Relaxed structures: YZrSb

One point defect at a time was put into YZrSb: Y vacancy; Zr vacancy. The perfect cell has 30 atoms. Its lattice was held, and the atoms relaxed.

A neutral Y vacancy in YZrSb (I4/mmm), 30-atom cell, relaxed in r2SCAN:
{"group": "I4", "cell": {"a": 9.564, "c": 16.651}, "sites": [["Sb", "2a", 0, 0, 0.368], ["Sb", "2a", 0, 0, 0.6312], ["Sb", "8c", 0.1001, 0.2967, 0.8667], ["Sb", "8c", 0.1005, 0.2995, 0.1331], ["Y", "2a", 0, 0, 0.1762], ["Y", "8c", 0.0964, 0.2998, 0.3252], ["Y", "8c", 0.0994, 0.3002, 0.6769], ["Zr", "4b", 0, 0.5, 0.4999], ["Zr", "8c", 0.098, 0.7987, 0.9987], ["Zr", "8c", 0.1048, 0.7996, 0.4999]]}

A neutral Y vacancy in YZrSb (I4/mmm), 30-atom cell, relaxed in PBEsol:
{"group": "I4", "cell": {"a": 9.427, "c": 16.452}, "sites": [["Sb", "2a", 0, 0, 0.3675], ["Sb", "2a", 0, 0, 0.6313], ["Sb", "8c", 0.0996, 0.2943, 0.8664], ["Sb", "8c", 0.1001, 0.2998, 0.1333], ["Y", "2a", 0, 0, 0.1769], ["Y", "8c", 0.096, 0.3006, 0.3246], ["Y", "8c", 0.0995, 0.2995, 0.6774], ["Zr", "4b", 0, 0.5, 0.4995], ["Zr", "8c", 0.0981, 0.7994, 0.9993], ["Zr", "8c", 0.1048, 0.7996, 0.4996]]}

A neutral Zr vacancy in YZrSb (I4/mmm), 30-atom cell, relaxed in r2SCAN:
{"group": "C2/m", "cell": {"a": 13.526, "b": 16.651, "c": 9.564, "beta": 135.0}, "sites": [["Sb", "4h", 0, 0.3696, 0.5], ["Sb", "8j", 0.1007, 0.1347, 0.8972], ["Sb", "8j", 0.2023, 0.3684, 0.3054], ["Y", "4h", 0, 0.177, 0.5], ["Y", "8j", 0.1008, 0.3247, 0.9023], ["Y", "8j", 0.1978, 0.1765, 0.2946], ["Zr", "2b", 0, 0.5, 0], ["Zr", "4i", 0.0971, 0.5, 0.3963], ["Zr", "4i", 0.0981, 0, 0.3759], ["Zr", "4i", 0.191, 0, 0.7866], ["Zr", "4i", 0.2195, 0.5, 0.8125]]}

A neutral Zr vacancy in YZrSb (I4/mmm), 30-atom cell, relaxed in PBEsol:
{"group": "C2/m", "cell": {"a": 13.331, "b": 16.452, "c": 9.427, "beta": 135.0}, "sites": [["Sb", "4h", 0, 0.3689, 0.5], ["Sb", "8j", 0.1002, 0.134, 0.8977], ["Sb", "8j", 0.202, 0.3684, 0.3047], ["Y", "4h", 0, 0.1772, 0.5], ["Y", "8j", 0.101, 0.3239, 0.9021], ["Y", "8j", 0.1985, 0.1773, 0.2959], ["Zr", "2b", 0, 0.5, 0], ["Zr", "4i", 0.0949, 0.5, 0.3942], ["Zr", "4i", 0.1005, 0, 0.3781], ["Zr", "4i", 0.1912, 0, 0.7879], ["Zr", "4i", 0.2182, 0.5, 0.8092]]}
